Trigonal VWSiC3 from first principles

VWSiC3 was derived from NbWSiC3 (P3m1; itself made from SiC by substitution) by replacing Nb by V.

We optimised the atoms and lattice with plane-wave r2SCAN in VASP, keeping the symmetry. We then ran the hybrid HSE06 (VASP) and RPA@r2SCAN (VASP) on the result. For comparison we relaxed it with PBEsol (VASP).

Computing times, on virtual CPUs of a shared Intel Xeon server
Method | k-points | One run
r2SCAN (VASP) | 15×15×5 | not given
r2SCAN (GPAW) | 15×15×5 | 1.8 min on 8 CPUs
PBEsol (VASP) | 15×15×5 | not given
SCAN (VASP) | 15×15×5 | not given
mBEEF (VASP) | 15×15×5 | not given
HSE06 (VASP) | 12×12×4 | not given
HSE12s (VASP) | 12×12×4 | not given
RPA@r2SCAN (VASP) | n/a | not given
PBEsol+DMFT (w2dynamics) | 18×18×6 | not given
One run is the wall time to compute the 6-atom cell from scratch, at fixed geometry with those k-points, plus any analysis of its bands, orbitals and charges, which differs between methods. HSE06 (VASP) takes its exact exchange from every second k-point along each axis. The RPA's time for a cell covers about twenty starts of its program, on the primitive cell and several k-meshes, which count as one run. DMFT's k-points and times are for primitive cells, which can have fewer atoms, and one run covers its bands and all the iterations of its loop.

The formation energy's elemental references include diamond-cubic C. The RPA's numerical error is about 5 meV per atom in a crystal with a clear gap and 15 in one without, or at times three times that, so it doesn't resolve smaller differences. HSE06 tends to make a metal's bands too wide and its moments too large, so a GGA is often nearer to measurement. The density of states is a broadened average over interpolated bands, and can be 20% or more from the value at the Fermi level itself.

The crystal is trigonal (P3m1). Its primitive cell in POSCAR format:
VWSiC3
1.0
-1.5543 2.6922 0
1.5543 2.6922 0
0 0 -8.254
C Si V W
3 1 1 1
Direct
0 0 0.9819
0.6667 0.6667 0.3519
0.3333 0.3333 0.6783
0.3333 0.3333 0.9115
0.6667 0.6667 0.5868
0 0 0.2396

Property | Method and value
Formation energy (eV/atom) | r2SCAN gives 0.120, PBEsol gives 0.225, RPA@r2SCAN gives 0.258
Volume per atom (Å³) | r2SCAN gives 11.51, PBEsol gives 11.38
Density of states at E_F (states/eV per atom) | r2SCAN gives 0.41, HSE06 gives 0.27, PBEsol gives 0.45

It has no band gap in r2SCAN, and the states at the Fermi level are mainly V d and W d. It has none in HSE06 or HSE12s either. Dynamical mean-field theory (PBEsol+DMFT in w2dynamics; U = 4.9 eV and J = 0.64 eV on V d) describes the paramagnet at 600 K. Such results depend on U and J. The paramagnet is a Fermi liquid. It has a mass enhancement of 1.1 and no large unscreened d moment.

At 0 K, the machine-learned potential PET-MAD-S 1.6 finds no imaginary vibration in a supercell of 24 atoms. In r2SCAN it is unstable against its elements.